Relaxed structures: BaTiO3

The crystal structure of BaTiO3 was changed from Pm-3m to P4mm or Pmmm. The composition was held, and the atoms and the lattice relaxed within each structure's symmetry.

BaTiO3 (P4mm), relaxed in PBE (GPAW):
{"group": "P4mm", "cell": {"a": 3.997, "c": 4.203}, "sites": [["Ba", "1a", 0, 0, 0.0557], ["O", "1b", 0.5, 0.5, 0.0068], ["O", "2c", 0, 0.5, 0.5271], ["Ti", "1b", 0.5, 0.5, 0.5736]]}
